Monoclinic HfZrRuSi2 from first principles

HfZrRuSi2 was modelled from HfZrCoSi2 (C2/m) by replacing Co by Ru.

Method
r2SCAN: meta-GGA DFT (VASP), gave the structure
HSE06: hybrid DFT (VASP), at the r2SCAN geometry
PBEsol: plane-wave DFT (GPAW), relaxed for itself
MACE-MPA-0: machine-learned potential, relaxed for itself

Computing times, on virtual CPUs of a shared AMD EPYC server
Method | k-points | One run
r2SCAN (VASP) | 8×8×4 | not given
r2SCAN (GPAW) | 8×8×4 | 4.8 min on 8 CPUs
PBEsol (GPAW) | 8×8×4 | 2.2 min on 8 CPUs
mBEEF (VASP) | 8×8×4 | not given
TPSS (VASP) | 8×8×4 | not given
HSE06 (VASP) | 8×8×4 | not given
MACE-MPA-0 | n/a | under 1 s on 1 CPU
One run is the wall time to compute the 10-atom cell from scratch, at fixed geometry with those k-points, plus any analysis of its bands, orbitals and charges, which differs between methods. HSE06 (VASP) takes its exact exchange from every second k-point along each axis.

HSE06 tends to make a metal's bands too wide and its moments too large, so a GGA is often nearer to measurement. The density of states is a broadened average over interpolated bands, and can be 20% or more from the value at the Fermi level itself.

Structure
The crystal is monoclinic (C2/m). Its primitive cell in POSCAR format:
HfZrRuSi2
1.0
4.9921 -1.9979 0.0193
4.9921 1.9979 0.0193
-4.5025 0 8.3466
Si Ru Zr Hf
4 2 2 2
Direct
0.3604 0.3604 0.9279
0.6396 0.6396 0.0721
0.4838 0.4838 0.6222
0.5162 0.5162 0.3778
0.2756 0.2756 0.1265
0.7244 0.7244 0.8735
0.1854 0.1854 0.5996
0.8146 0.8146 0.4004
0.0026 0.0026 0.1769
0.9974 0.9974 0.8231

Properties
Method | Formation energy (eV/atom) | Volume per atom (Å³) | Bulk modulus (GPa) | Density of states within 0.4 eV of E_F (states/eV per atom)
r2SCAN | −0.959 | 16.68 | n/a | 0.45
HSE06 | n/a | n/a | n/a | 0.31
PBEsol | −0.949 | 16.48 | n/a | 0.50
MACE-MPA-0 | −0.915 | 16.76 | 161 | n/a

It has no band gap in r2SCAN, and the states at the Fermi level are mainly Ru d, Zr d and Hf d. It has none in HSE06 either.

Stability
At 0 K, MACE-MPA-0 finds no imaginary vibration in a supercell of 40 atoms.